Cubic Na3BiS4 from first principles

This crystal was modelled from Na3SbS4 (I-43m) by replacing Sb by Bi.

We optimised the atoms and lattice with plane-wave HSE06 in VASP, keeping the symmetry. For comparison we relaxed it with r2SCAN (VASP) and the machine-learned potential MACE-MPA-0.

Computing times, on virtual CPUs of a shared Intel Xeon server
Method | k-points | One run
HSE06 (VASP) | 5×5×5 | 5.1 min on 16 CPUs
r2SCAN (VASP) | 5×5×5 | 75 s on 1 CPU
r2SCAN-L (VASP) | 5×5×5 | 57 s on 1 CPU
r2SCAN+D4 (VASP) | 5×5×5 | 1.7 min on 1 CPU
r2SCANh (VASP) | 3×3×3 | 2.1 min on 4 CPUs
MACE-MPA-0 | n/a | under 1 s on 1 CPU
One run is the wall time to compute the 8-atom cell from scratch, at fixed geometry with those k-points, plus any analysis of its bands, orbitals and charges, which differs between methods. Semilocal runs correct the energies, forces and stresses of r2SCANh (VASP) for a coarse k-mesh, and a single run's time leaves them out.

Spin-orbit coupling is left out of the properties listed below, though the crystal holds Bi. The formation energy's elemental references include the S8 molecule.

Property | Method and value
Band gap (eV) | HSE06 gives 2.01, r2SCAN gives 1.10
Formation energy (eV/atom) | HSE06 gives −0.684, r2SCAN gives −0.793, MACE-MPA-0 gives −0.611
Volume per atom (Å³) | HSE06 gives 23.83, r2SCAN gives 23.38, MACE-MPA-0 gives 23.99
Harmonic-mean electron mass (m_e) | r2SCAN gives 0.646
Harmonic-mean hole mass (m_e) | r2SCAN gives 1.00
Highest TO phonon at Γ (cm⁻¹) | MACE-MPA-0 gives 318

In HSE06 the gap is direct. Local-orbital PBEsol in the program SIESTA disagrees on the band gap, giving 0.33 eV. PBEsol+D3(BJ) in the program GPAW disagrees on the volume per atom, giving 21.15 Å³.

At 0 K, PBEsol in the program VASP finds almost no stiffness against one strain, though local-orbital PBEsol in the program SIESTA finds no imaginary vibration at the zone centre.

The crystal is cubic (I-43m). Its primitive cell in fractional coordinates:
a, b, c = 6.279, 6.279, 6.279 Å; α, β, γ = 109.47°, 109.47°, 109.47°
Na 0.5 0.5 0
Na 0.5 0 0.5
Na 0 0.5 0.5
S 0.3873 0 0
S 0 0.3873 0
S 0.6127 0.6127 0.6127
S 0 0 0.3873
Bi 0 0 0